Crystal record: Ti2PtAl5 (Cmmm)

The starting structure is that of TiAl3 (Pm-3m), with 1/6 of the Al replaced by Pt in one ordered arrangement.

How was it computed?
Structure relaxed by r2SCAN in our DFT code. Relaxed separately: PBEsol (our DFT code).

Computing times, on virtual CPUs of a shared AMD EPYC server
Method | k-points | One run
r2SCAN (our DFT code) | 7×7×9 | 44 s on 1 CPU
PBEsol (our DFT code) | 7×7×9 | 26 s on 1 CPU
mBEEF (VASP) | 7×7×9 | not given
MS2 (VASP) | 7×7×9 | not given
HSE06 (our DFT code) | 6×6×7 | 34 s on 4 CPUs
One run is the wall time to compute the 8-atom cell from scratch, at fixed geometry with those k-points, plus any analysis of its bands, orbitals and charges, which differs between methods.

The resistivity is only the part that phonons cause in a perfect, ordered crystal, by the Boltzmann equation with harmonic phonons and no thermal expansion. In tests, half of 74 compounds measured 1.1 to 2 times r2SCAN's value, or 1.2 to 2.1 times PBEsol's, in part from their defects. A quarter measured more, carbides often several times as much, and a few about a third less than was computed. Spin-orbit coupling is left out, and can matter with Pt: in tests with Ta, W, Re, Ir and Pt, leaving it out put the resistivity 4 to 36% low. The mean over directions is the inverse of the mean conductivity, and is near a polycrystal's value.

What does the calculation predict?
Method | Formation energy (eV/atom) | Volume per atom (Å³) | Resistivity from phonons at 300 K (mean over directions), in μΩ cm | Bulk modulus (GPa)
r2SCAN | −0.692 | 15.18 | 15.1 | n/a
PBEsol | −0.650 | 15.05 | 15.4 | 135

It has no band gap in r2SCAN, and the states at the Fermi level are mainly Ti d. It has none in HSE06 either. The force field EAM disagrees on the volume per atom, giving 16.40 Å³.

What is known of its stability?
At 0 K, r2SCAN finds no imaginary vibration in a supercell of 96 atoms.

Where are the atoms?
The crystal is orthorhombic (Cmmm). Its primitive cell in fractional coordinates:
a, b, c = 5.55, 5.55, 3.948 Å; α, β, γ = 90°, 90°, 92.53°
Al 0.5 0 0.5
Al 0.2284 0.2284 0
Al 0.5 0.5 0.5
Al 0 0.5 0.5
Al 0.7716 0.7716 0
Ti 0.7293 0.2707 0
Ti 0.2707 0.7293 0
Pt 0 0 0.5